Relaxed structures: LaPdRuSn2

Films of LaPdRuSn2 with (100) faces were cut to different thicknesses. Each has the bulk's composition, and bare surfaces. The in-plane lattice was held at the bulk's, and all atoms relaxed.

The (100) surface of LaPdRuSn2 (I-4m2), 4.5 Å film, relaxed in PBE (VASP):
10
Lattice="11.485 0 0 0 4.4621 0 0 0 15.231" pbc="T T F"
Sn 1.456 2.231 5.7
Sn 9.851 2.231 6.21
Ru 2.52 0 6.669
Pd 8.717 0 7.091
La 6.169 2.231 7.211
La 0.427 0 8.02
Pd 2.974 2.231 8.14
Ru 8.262 2.231 8.562
Sn 4.109 0 9.021
Sn 7.198 0 9.532

The (100) surface of LaPdRuSn2 (I-4m2), 6.7 Å film, relaxed in PBE (VASP):
15
Lattice="11.485 0 0 0 4.4621 0 0 0 17.4621" pbc="T T F"
Sn 1.575 2.231 6.108
La 4.73 2.231 6.247
Sn 10.159 2.231 6.306
Ru 2.863 0 6.68
Pd 9.043 0 6.839
La 0.203 0 8.731
Sn 4.428 0 8.731
Sn 7.297 0 8.731
Pd 2.802 2.231 8.731
Ru 8.925 2.231 8.731
Pd 9.043 0 10.623
Ru 2.863 0 10.782
La 4.73 2.231 11.215
Sn 10.159 2.231 11.156
Sn 1.575 2.231 11.355

The (100) surface of LaPdRuSn2 (I-4m2), 8.9 Å film, relaxed in PBE (VASP):
20
Lattice="11.485 0 0 0 4.4621 0 0 0 19.6931" pbc="T T F"
Sn 1.743 2.231 6.253
Sn 10.23 2.231 6.278
Pd 9.015 0 6.629
La 4.925 2.231 6.785
Ru 2.892 0 7.07
Ru 8.45 2.231 8.325
Sn 7.04 0 8.382
La 0.384 0 8.485
Pd 2.757 2.231 9.026
Sn 4.246 0 9.333
Sn 9.989 2.231 10.36
Pd 8.5 0 10.667
La 6.127 2.231 11.208
Sn 1.297 2.231 11.311
Ru 2.708 0 11.368
Ru 8.634 2.231 12.624
La 10.668 0 12.908
Pd 3.273 2.231 13.064
Sn 4.487 0 13.415
Sn 7.485 0 13.44
